Relaxed structures: Hf3Zr2SSe9

In Hf3Zr2SSe9, one Se atom in 36 (site 1 of 9) was replaced by Cl, Sb or Bi. All runs used one cell of 60 atoms, in which the atoms and the lattice relaxed.

Cl substituting for Se (site 1 of 9) in Hf3Zr2SSe9 (P3m1), 1 in 36, spin-polarized, relaxed in r2SCAN+D3(BJ):
{"group": "P3m1", "cell": {"a": 7.497, "c": 30.799}, "sites": [["Cl", "1a", 0, 0, 0.1487], ["Hf", "1b", "1/3", "2/3", 0.0038], ["Hf", "1b", "1/3", "2/3", 0.3989], ["Hf", "1b", "1/3", "2/3", 0.6003], ["Hf", "3d", 0.3333, 0.1666, 0.3989], ["Hf", "3d", 0.3333, 0.1667, 0.6003], ["Hf", "3d", 0.3333, 0.1667, 0.0037], ["S", "1c", "2/3", "1/3", 0.0477], ["S", "3d", 0.1665, 0.333, 0.0479], ["Se", "1a", 0, 0, 0.3483], ["Se", "1a", 0, 0, 0.5498], ["Se", "1a", 0, 0, 0.7502], ["Se", "1a", 0, 0, 0.9525], ["Se", "1c", "2/3", "1/3", 0.2502], ["Se", "1c", "2/3", "1/3", 0.4494], ["Se", "1c", "2/3", "1/3", 0.6509], ["Se", "1c", "2/3", "1/3", 0.8529], ["Se", "3d", 0, 0.5, 0.5498], ["Se", "3d", 0.0001, 0.5001, 0.3483], ["Se", "3d", 0.0004, 0.5002, 0.9525], ["Se", "3d", 0.1653, 0.3306, 0.2486], ["Se", "3d", 0.1667, 0.3333, 0.6509], ["Se", "3d", 0.1667, 0.3334, 0.8529], ["Se", "3d", 0.1667, 0.3334, 0.4494], ["Se", "3d", 0.5, 0, 0.7502], ["Se", "3d", 0.501, 0.0021, 0.1458], ["Zr", "1b", "1/3", "2/3", 0.1976], ["Zr", "1b", "1/3", "2/3", 0.8015], ["Zr", "3d", 0.3333, 0.1667, 0.8015], ["Zr", "3d", 0.3414, 0.1707, 0.1982]]}

Cl substituting for Se (site 1 of 9) in Hf3Zr2SSe9 (P3m1), 1 in 36, spin-polarized, relaxed in rVV10:
{"group": "P3m1", "cell": {"a": 7.58, "c": 30.771}, "sites": [["Cl", "1a", 0, 0, 0.1478], ["Hf", "1b", "1/3", "2/3", 0.0041], ["Hf", "1b", "1/3", "2/3", 0.3989], ["Hf", "1b", "1/3", "2/3", 0.6003], ["Hf", "3d", 0.3332, 0.1666, 0.3988], ["Hf", "3d", 0.3332, 0.1666, 0.0041], ["Hf", "3d", 0.3333, 0.1667, 0.6003], ["S", "1c", "2/3", "1/3", 0.0485], ["S", "3d", 0.1665, 0.333, 0.0488], ["Se", "1a", 0, 0, 0.3472], ["Se", "1a", 0, 0, 0.5486], ["Se", "1a", 0, 0, 0.7494], ["Se", "1a", 0, 0, 0.9516], ["Se", "1c", "2/3", "1/3", 0.2509], ["Se", "1c", "2/3", "1/3", 0.4504], ["Se", "1c", "2/3", "1/3", 0.6519], ["Se", "1c", "2/3", "1/3", 0.8541], ["Se", "3d", 0, 0.5, 0.5487], ["Se", "3d", 0.0001, 0.5001, 0.3472], ["Se", "3d", 0.0003, 0.5001, 0.9517], ["Se", "3d", 0.1652, 0.3304, 0.2493], ["Se", "3d", 0.1667, 0.3333, 0.6519], ["Se", "3d", 0.1667, 0.3334, 0.8541], ["Se", "3d", 0.1667, 0.3334, 0.4504], ["Se", "3d", 0.5, 0, 0.7494], ["Se", "3d", 0.501, 0.002, 0.1445], ["Zr", "1b", "1/3", "2/3", 0.1974], ["Zr", "1b", "1/3", "2/3", 0.8018], ["Zr", "3d", 0.3333, 0.1667, 0.8018], ["Zr", "3d", 0.3417, 0.1709, 0.1979]]}

Sb substituting for Se (site 1 of 9) in Hf3Zr2SSe9 (P3m1), 1 in 36, spin-polarized, relaxed in r2SCAN+D3(BJ):
{"group": "P3m1", "cell": {"a": 7.504, "c": 30.993}, "sites": [["Hf", "1b", "1/3", "2/3", 0.0019], ["Hf", "1b", "1/3", "2/3", 0.4005], ["Hf", "1b", "1/3", "2/3", 0.6007], ["Hf", "3d", 0.3333, 0.1666, 0.4004], ["Hf", "3d", 0.3333, 0.1667, 0.6007], ["Hf", "3d", 0.3339, 0.167, 0.0014], ["S", "1c", "2/3", "1/3", 0.0454], ["S", "3d", 0.1665, 0.333, 0.0453], ["Sb", "1a", 0, 0, 0.1378], ["Se", "1a", 0, 0, 0.3502], ["Se", "1a", 0, 0, 0.5504], ["Se", "1a", 0, 0, 0.7497], ["Se", "1a", 0, 0, 0.9506], ["Se", "1c", "2/3", "1/3", 0.2521], ["Se", "1c", "2/3", "1/3", 0.4506], ["Se", "1c", "2/3", "1/3", 0.6508], ["Se", "1c", "2/3", "1/3", 0.8517], ["Se", "3d", 0, 0.5, 0.7497], ["Se", "3d", 0.0002, 0.5001, 0.3502], ["Se", "3d", 0.0004, 0.5002, 0.9506], ["Se", "3d", 0.1666, 0.3332, 0.4506], ["Se", "3d", 0.1667, 0.3333, 0.8517], ["Se", "3d", 0.1667, 0.3333, 0.6508], ["Se", "3d", 0.1678, 0.3356, 0.2509], ["Se", "3d", 0.5, 0, 0.5504], ["Se", "3d", 0.5003, 0.0007, 0.1481], ["Zr", "1b", "1/3", "2/3", 0.1983], ["Zr", "1b", "1/3", "2/3", 0.8007], ["Zr", "3d", 0.3333, 0.1667, 0.8007], ["Zr", "3d", 0.3351, 0.1675, 0.2014]]}

Sb substituting for Se (site 1 of 9) in Hf3Zr2SSe9 (P3m1), 1 in 36, spin-polarized, relaxed in rVV10:
{"group": "P3m1", "cell": {"a": 7.587, "c": 30.961}, "sites": [["Hf", "1b", "1/3", "2/3", 0.0026], ["Hf", "1b", "1/3", "2/3", 0.4006], ["Hf", "1b", "1/3", "2/3", 0.6006], ["Hf", "3d", 0.3333, 0.1666, 0.4005], ["Hf", "3d", 0.3333, 0.1667, 0.6006], ["Hf", "3d", 0.3343, 0.1672, 0.0015], ["S", "1c", "2/3", "1/3", 0.0462], ["S", "3d", 0.1662, 0.3324, 0.046], ["Sb", "1a", 0, 0, 0.1367], ["Se", "1a", 0, 0, 0.3491], ["Se", "1a", 0, 0, 0.5494], ["Se", "1a", 0, 0, 0.7488], ["Se", "1a", 0, 0, 0.9496], ["Se", "1c", "2/3", "1/3", 0.253], ["Se", "1c", "2/3", "1/3", 0.4517], ["Se", "1c", "2/3", "1/3", 0.6519], ["Se", "1c", "2/3", "1/3", 0.8528], ["Se", "3d", 0.0003, 0.5001, 0.3492], ["Se", "3d", 0.001, 0.5005, 0.9497], ["Se", "3d", 0.1666, 0.3332, 0.4518], ["Se", "3d", 0.1667, 0.3333, 0.8527], ["Se", "3d", 0.1667, 0.3334, 0.6519], ["Se", "3d", 0.1679, 0.3359, 0.2517], ["Se", "3d", 0.5, 0, 0.5494], ["Se", "3d", 0.5, 0, 0.7488], ["Se", "3d", 0.5005, 0.0009, 0.1469], ["Zr", "1b", "1/3", "2/3", 0.198], ["Zr", "1b", "1/3", "2/3", 0.8007], ["Zr", "3d", 0.3333, 0.1666, 0.8008], ["Zr", "3d", 0.3351, 0.1676, 0.2013]]}

Bi substituting for Se (site 1 of 9) in Hf3Zr2SSe9 (P3m1), 1 in 36, spin-polarized, relaxed in r2SCAN+D3(BJ):
{"group": "P3m1", "cell": {"a": 7.506, "c": 31.071}, "sites": [["Bi", "1a", 0, 0, 0.1355], ["Hf", "1b", "1/3", "2/3", 0.001], ["Hf", "1b", "1/3", "2/3", 0.4012], ["Hf", "1b", "1/3", "2/3", 0.6007], ["Hf", "3d", 0.3333, 0.1666, 0.4011], ["Hf", "3d", 0.3333, 0.1667, 0.6007], ["Hf", "3d", 0.3342, 0.1671, 0.0002], ["S", "1c", "2/3", "1/3", 0.0442], ["S", "3d", 0.1664, 0.3328, 0.044], ["Se", "1a", 0, 0, 0.351], ["Se", "1a", 0, 0, 0.5506], ["Se", "1a", 0, 0, 0.7492], ["Se", "1a", 0, 0, 0.9497], ["Se", "1c", "2/3", "1/3", 0.2533], ["Se", "1c", "2/3", "1/3", 0.4511], ["Se", "1c", "2/3", "1/3", 0.6507], ["Se", "1c", "2/3", "1/3", 0.8509], ["Se", "3d", 0, 0.5, 0.7492], ["Se", "3d", 0.0002, 0.5001, 0.3511], ["Se", "3d", 0.0007, 0.5003, 0.9496], ["Se", "3d", 0.1666, 0.3333, 0.4512], ["Se", "3d", 0.1667, 0.3333, 0.8509], ["Se", "3d", 0.1667, 0.3333, 0.6507], ["Se", "3d", 0.1679, 0.3359, 0.2519], ["Se", "3d", 0.5, 0, 0.5506], ["Se", "3d", 0.5005, 0.0011, 0.1494], ["Zr", "1b", "1/3", "2/3", 0.199], ["Zr", "1b", "1/3", "2/3", 0.8001], ["Zr", "3d", 0.3333, 0.1667, 0.8001], ["Zr", "3d", 0.3366, 0.1683, 0.2032]]}

Bi substituting for Se (site 1 of 9) in Hf3Zr2SSe9 (P3m1), 1 in 36, spin-polarized, relaxed in rVV10:
{"group": "P3m1", "cell": {"a": 7.585, "c": 31.062}, "sites": [["Bi", "1a", 0, 0, 0.1341], ["Hf", "1b", "1/3", "2/3", 0.0016], ["Hf", "1b", "1/3", "2/3", 0.4013], ["Hf", "1b", "1/3", "2/3", 0.6007], ["Hf", "3d", 0.3332, 0.1666, 0.4012], ["Hf", "3d", 0.3334, 0.1667, 0.6007], ["Hf", "3d", 0.3348, 0.1674, 0.0001], ["S", "1c", "2/3", "1/3", 0.045], ["S", "3d", 0.1661, 0.3322, 0.0447], ["Se", "1a", 0, 0, 0.35], ["Se", "1a", 0, 0, 0.5496], ["Se", "1a", 0, 0, 0.7483], ["Se", "1a", 0, 0, 0.9486], ["Se", "1c", "2/3", "1/3", 0.2546], ["Se", "1c", "2/3", "1/3", 0.4523], ["Se", "1c", "2/3", "1/3", 0.6518], ["Se", "1c", "2/3", "1/3", 0.852], ["Se", "3d", 0.0003, 0.5001, 0.3501], ["Se", "3d", 0.0013, 0.5006, 0.9486], ["Se", "3d", 0.1666, 0.3332, 0.4523], ["Se", "3d", 0.1667, 0.3333, 0.852], ["Se", "3d", 0.1667, 0.3334, 0.6518], ["Se", "3d", 0.1682, 0.3363, 0.2527], ["Se", "3d", 0.5, 0, 0.7484], ["Se", "3d", 0.5, 0, 0.5496], ["Se", "3d", 0.5009, 0.0018, 0.1481], ["Zr", "1b", "1/3", "2/3", 0.1985], ["Zr", "1b", "1/3", "2/3", 0.8001], ["Zr", "3d", 0.3333, 0.1666, 0.8002], ["Zr", "3d", 0.3372, 0.1686, 0.2034]]}
